Relaxed structures: Al4P2AsSb

In Al4P2AsSb, one P atom in 8 (site 1 of 2) was replaced by S or Ge. All runs used one cell of 32 atoms, in which the atoms and the lattice relaxed.

S substituting for P (site 1 of 2) in Al4P2AsSb (R3m), 1 in 8, relaxed in r2SCAN (VASP):
{"group": "R3m", "cell": {"a": 8.072, "c": 39.283}, "sites": [["Al", "3a", 0, 0, 0.0011], ["Al", "3a", 0, 0, 0.2574], ["Al", "3a", 0, 0, 0.4957], ["Al", "3a", 0, 0, 0.7467], ["Al", "9b", 0.001, 0.5005, 0.4953], ["Al", "9b", 0.0117, 0.5058, 0.0012], ["Al", "9b", 0.1672, 0.3344, 0.5904], ["Al", "9b", 0.1675, 0.3349, 0.0796], ["As", "3a", 0, 0, 0.4334], ["As", "9b", 0.0002, 0.5001, 0.4327], ["P", "3a", 0, 0, 0.9412], ["P", "9b", 0.0017, 0.5009, 0.6862], ["P", "9b", 0.1675, 0.3349, 0.2748], ["S", "3a", 0, 0, 0.6859], ["Sb", "3a", 0, 0, 0.1893], ["Sb", "9b", 0.1667, 0.3334, 0.5229]]}

S substituting for P (site 1 of 2) in Al4P2AsSb (R3m), 1 in 8, relaxed in PBE (VASP):
{"group": "R3m", "cell": {"a": 8.147, "c": 39.534}, "sites": [["Al", "3a", 0, 0, 0.0012], ["Al", "3a", 0, 0, 0.2574], ["Al", "3a", 0, 0, 0.4958], ["Al", "3a", 0, 0, 0.7466], ["Al", "9b", 0.0013, 0.5007, 0.4955], ["Al", "9b", 0.0123, 0.5062, 0.0011], ["Al", "9b", 0.1674, 0.3348, 0.5907], ["Al", "9b", 0.1675, 0.335, 0.0795], ["As", "3a", 0, 0, 0.4333], ["As", "9b", 0.1667, 0.3334, 0.766], ["P", "3a", 0, 0, 0.9412], ["P", "9b", 0.0023, 0.5011, 0.686], ["P", "9b", 0.1675, 0.335, 0.2747], ["S", "3a", 0, 0, 0.6858], ["Sb", "3a", 0, 0, 0.1893], ["Sb", "9b", 0.0001, 0.5, 0.1897]]}

Ge substituting for P (site 1 of 2) in Al4P2AsSb (R3m), 1 in 8, relaxed in r2SCAN (VASP):
{"group": "R3m", "cell": {"a": 8.029, "c": 40.034}, "sites": [["Al", "3a", 0, 0, 0.002], ["Al", "3a", 0, 0, 0.257], ["Al", "3a", 0, 0, 0.4937], ["Al", "3a", 0, 0, 0.7457], ["Al", "9b", 0.0002, 0.5001, 0.0016], ["Al", "9b", 0.0009, 0.5005, 0.7452], ["Al", "9b", 0.0012, 0.5006, 0.258], ["Al", "9b", 0.1675, 0.3349, 0.8272], ["As", "3a", 0, 0, 0.4329], ["As", "9b", 0.1672, 0.3345, 0.7669], ["Ge", "3a", 0, 0, 0.6859], ["P", "3a", 0, 0, 0.9419], ["P", "9b", 0.0032, 0.5016, 0.9414], ["P", "9b", 0.1672, 0.3345, 0.0194], ["Sb", "3a", 0, 0, 0.1905], ["Sb", "9b", 0.1668, 0.3336, 0.5237]]}

Ge substituting for P (site 1 of 2) in Al4P2AsSb (R3m), 1 in 8, relaxed in PBE (VASP):
{"group": "R3m", "cell": {"a": 8.09, "c": 40.338}, "sites": [["Al", "3a", 0, 0, 0.0019], ["Al", "3a", 0, 0, 0.2571], ["Al", "3a", 0, 0, 0.4938], ["Al", "3a", 0, 0, 0.7456], ["Al", "9b", 0.0007, 0.5004, 0.0016], ["Al", "9b", 0.001, 0.5005, 0.745], ["Al", "9b", 0.0013, 0.5007, 0.2582], ["Al", "9b", 0.1676, 0.3351, 0.8273], ["As", "3a", 0, 0, 0.4328], ["As", "9b", 0.1672, 0.3344, 0.7669], ["Ge", "3a", 0, 0, 0.6857], ["P", "3a", 0, 0, 0.942], ["P", "9b", 0.0033, 0.5017, 0.9415], ["P", "9b", 0.1673, 0.3345, 0.0192], ["Sb", "3a", 0, 0, 0.1906], ["Sb", "9b", 0.1668, 0.3336, 0.5238]]}
